Ta3Ga (Pmmn)

This crystal was built from Ti3Ga (Pmmn) by replacing Ti by Ta.

The DFT code relaxed the cell in r2SCAN, with the DFT code's soft PAW datasets, plane waves to 500 eV, Gaussian smearing of 0.1 eV. A copy was also relaxed with the hybrid HSE06, PBEsol and the machine-learned potential PET-OMAD-S.

Computing times, on virtual CPUs of a shared AMD EPYC server
Method | k-points | One run
r2SCAN | 8×7×7 | 86 s on 1 CPU
PBEsol | 8×7×7 | 51 s on 1 CPU
r2SCAN+SOC | 8×7×7 | 84 s on 2 CPUs
HSE06 | 7×6×6 | 70 s on 6 CPUs
PET-OMAD-S | n/a | under 1 s on 1 CPU
One run is the wall time to compute the 8-atom cell from scratch, at fixed geometry with those k-points, plus any analysis of its bands, orbitals and charges, which differs between methods.

A machine-learned potential finds that this structure, once disturbed, distorts and gains at least 69 meV per atom. HSE06 tends to make a metal's bands too wide and its moments too large, so a GGA is often nearer to measurement. The density of states is a broadened average over interpolated bands, and can be 20% or more from the value at the Fermi level itself.

{"space_group": "Pmmn (No. 59, origin choice 1)", "abc_angstrom": [4.683, 5.525, 5.322], "angles": [90, 90, 90], "sites": [["Ta", "2a", 0, 0, 0.8773], ["Ta", "4e", 0, 0.2583, 0.352], ["Ga", "2b", 0.5, 0, 0.1632]]}

Formation energy (eV/atom): r2SCAN gives −0.042, HSE06 gives −0.072, PBEsol gives −0.031, PET-OMAD-S gives −0.046
Volume per atom (Å³): r2SCAN gives 17.21, HSE06 gives 17.26, PBEsol gives 16.92, PET-OMAD-S gives 16.97
Density of states at E_F (states/eV per atom): r2SCAN gives 0.74, HSE06 gives 0.57, PBEsol gives 0.80
Highest phonon at Γ (cm⁻¹): PBEsol gives 221, PET-OMAD-S gives 214

It has no band gap in r2SCAN, and the states at the Fermi level are mainly Ta d. It has none in HSE06 either.

At 0 K, PBEsol finds it unstable, with imaginary vibration at the zone centre (down to 77i cm⁻¹).